Relaxed structures: YCr6Ge6

A uniaxial stress strained YCr6Ge6 along [0001]. Positive strain is tensile. Indices refer to the conventional cell of the ordered crystal (P6/mmm). The atoms and the rest of the lattice relaxed, so that the only stress is the imposed one.

YCr6Ge6 (P6/mmm), relaxed in PBEsol (VASP):
{"group": "P6/mmm", "cell": {"a": 5.039, "c": 8.223}, "sites": [["Cr", "6i", 0, 0.5, 0.2503], ["Ge", "2c", "1/3", "2/3", 0], ["Ge", "2d", "1/3", "2/3", 0.5], ["Ge", "2e", 0, 0, 0.346], ["Y", "1a", 0, 0, 0]]}

YCr6Ge6 (P6/mmm), -0.5% uniaxial strain along [0001], relaxed in PBEsol (VASP):
{"group": "P6/mmm", "cell": {"a": 5.044, "c": 8.182}, "sites": [["Cr", "6i", 0, 0.5, 0.2504], ["Ge", "2c", "1/3", "2/3", 0], ["Ge", "2d", "1/3", "2/3", 0.5], ["Ge", "2e", 0, 0, 0.3461], ["Y", "1a", 0, 0, 0]]}

YCr6Ge6 (P6/mmm), +0.5% uniaxial strain along [0001], relaxed in PBEsol (VASP):
{"group": "P6/mmm", "cell": {"a": 5.033, "c": 8.265}, "sites": [["Cr", "6i", 0, 0.5, 0.2503], ["Ge", "2c", "1/3", "2/3", 0], ["Ge", "2d", "1/3", "2/3", 0.5], ["Ge", "2e", 0, 0, 0.3458], ["Y", "1a", 0, 0, 0]]}

YCr6Ge6 (P6/mmm), +1% uniaxial strain along [0001], relaxed in PBEsol (VASP):
{"group": "P6/mmm", "cell": {"a": 5.028, "c": 8.306}, "sites": [["Cr", "6i", 0, 0.5, 0.2502], ["Ge", "2c", "1/3", "2/3", 0], ["Ge", "2d", "1/3", "2/3", 0.5], ["Ge", "2e", 0, 0, 0.3456], ["Y", "1a", 0, 0, 0]]}

YCr6Ge6 (P6/mmm), +1% uniaxial strain along [0001], other dimensions held, relaxed in PBEsol (VASP):
{"group": "P6/mmm", "cell": {"a": 5.039, "c": 8.306}, "sites": [["Cr", "6i", 0, 0.5, 0.2503], ["Ge", "2c", "1/3", "2/3", 0], ["Ge", "2d", "1/3", "2/3", 0.5], ["Ge", "2e", 0, 0, 0.3456], ["Y", "1a", 0, 0, 0]]}
